Orthorhombic GeSiAs2Cl2 from first principles

The starting structure is that of GeS2 (P4_2/nmc), with half of the Ge replaced by Si and S replaced by equal parts of As and Cl in one ordered arrangement.

VASP relaxed the cell in r2SCAN+D3(BJ), with PBE PAW potentials (Si, Cl, Ge_d, As), a 500 eV cutoff, Gaussian smearing of 0.1 eV. A copy was also relaxed with PBE+D3(BJ) (VASP).

Computing times, on virtual CPUs of a shared server
Method | k-points | One run
r2SCAN+D3(BJ) (VASP) | 10×10×3 | not given
r2SCAN+D3(BJ) (GPAW) | 10×10×3 | 65 s on 6 CPUs
PBE+D3(BJ) (VASP) | 10×10×3 | not given
r2SCAN+rVV10 (VASP) | 10×10×3 | not given
One run is the wall time to compute the 6-atom cell from scratch, at fixed geometry with those k-points, plus any analysis of its bands, orbitals and charges, which differs between methods.

A machine-learned potential finds that this structure, once disturbed, distorts and gains at least 216 meV per atom. The density of states is a broadened average over interpolated bands, and can be 20% or more from the value at the Fermi level itself.

data_GeSiAs2Cl2
_symmetry_space_group_name_H-M 'Pmm2'
_symmetry_Int_Tables_number 25
_cell_length_a 3.63
_cell_length_b 3.692
_cell_length_c 11.389
_cell_angle_alpha 90
_cell_angle_beta 90
_cell_angle_gamma 90
loop_
_atom_site_label
_atom_site_fract_x
_atom_site_fract_y
_atom_site_fract_z
Si1 0 0 0.5029
Cl1 0 0.5 0.8631
Cl2 0 0.5 0.3738
Ge1 0.5 0.5 0.006
As1 0.5 0 0.6219
As2 0.5 0 0.1322

Formation energy (eV/atom): r2SCAN+D3(BJ) gives −0.055, PBE+D3(BJ) gives −0.026
Volume per atom (Å³): r2SCAN+D3(BJ) gives 25.44, PBE+D3(BJ) gives 25.48
Density of states at E_F (states/eV per atom): r2SCAN+D3(BJ) gives 0.35, PBE+D3(BJ) gives 0.47

It has no band gap in r2SCAN+D3(BJ). With 13×13×4 k-points in place of 10×10×3, r2SCAN+D3(BJ) gives a density of states at E_F of 0.39 states/eV per atom.